Relaxed structures: TlBiS2

In TlBiS2, every Tl atom was replaced by K or Rb. Each began in the structure of TlBiS2, and the atoms and the lattice relaxed within its symmetry.

TlBiS2 (R-3m), relaxed in PBEsol (VASP):
{"group": "R-3m", "cell": {"a": 4.085, "c": 21.69}, "sites": [["Bi", "3a", 0, 0, 0], ["S", "6c", 0, 0, 0.2612], ["Tl", "3b", 0, 0, 0.5]]}

TlBiS2 (R-3m), relaxed in LDA (SIESTA):
{"group": "R-3m", "cell": {"a": 4.087, "c": 21.327}, "sites": [["Bi", "3a", 0, 0, 0], ["S", "6c", 0, 0, 0.2595], ["Tl", "3b", 0, 0, 0.5]]}

KBiS2 (R-3m), relaxed in LDA (SIESTA):
{"group": "R-3m", "cell": {"a": 4.08, "c": 21.667}, "sites": [["Bi", "3a", 0, 0, 0], ["K", "3b", 0, 0, 0.5], ["S", "6c", 0, 0, 0.2602]]}

RbBiS2 (R-3m), relaxed in r2SCAN (VASP):
{"group": "R-3m", "cell": {"a": 4.154, "c": 23.152}, "sites": [["Bi", "3a", 0, 0, 0], ["Rb", "3b", 0, 0, 0.5], ["S", "6c", 0, 0, 0.2662]]}

RbBiS2 (R-3m), relaxed in LDA (SIESTA):
{"group": "R-3m", "cell": {"a": 4.112, "c": 22.568}, "sites": [["Bi", "3a", 0, 0, 0], ["Rb", "3b", 0, 0, 0.5], ["S", "6c", 0, 0, 0.2639]]}

KBiS2 (R-3m), held on the lattice of TlBiS2, relaxed in PBEsol (VASP):
{"group": "R-3m", "cell": {"a": 4.085, "c": 21.69}, "sites": [["Bi", "3a", 0, 0, 0], ["K", "3b", 0, 0, 0.5], ["S", "6c", 0, 0, 0.2616]]}

KBiS2 (R-3m), held on the lattice of TlBiS2, relaxed in r2SCAN (VASP):
{"group": "R-3m", "cell": {"a": 4.117, "c": 22.268}, "sites": [["Bi", "3a", 0, 0, 0], ["K", "3b", 0, 0, 0.5], ["S", "6c", 0, 0, 0.2626]]}

KBiS2 (R-3m), held on the lattice of TlBiS2, relaxed in LDA (SIESTA):
{"group": "R-3m", "cell": {"a": 4.087, "c": 21.325}, "sites": [["Bi", "3a", 0, 0, 0], ["K", "3b", 0, 0, 0.5], ["S", "6c", 0, 0, 0.2597]]}
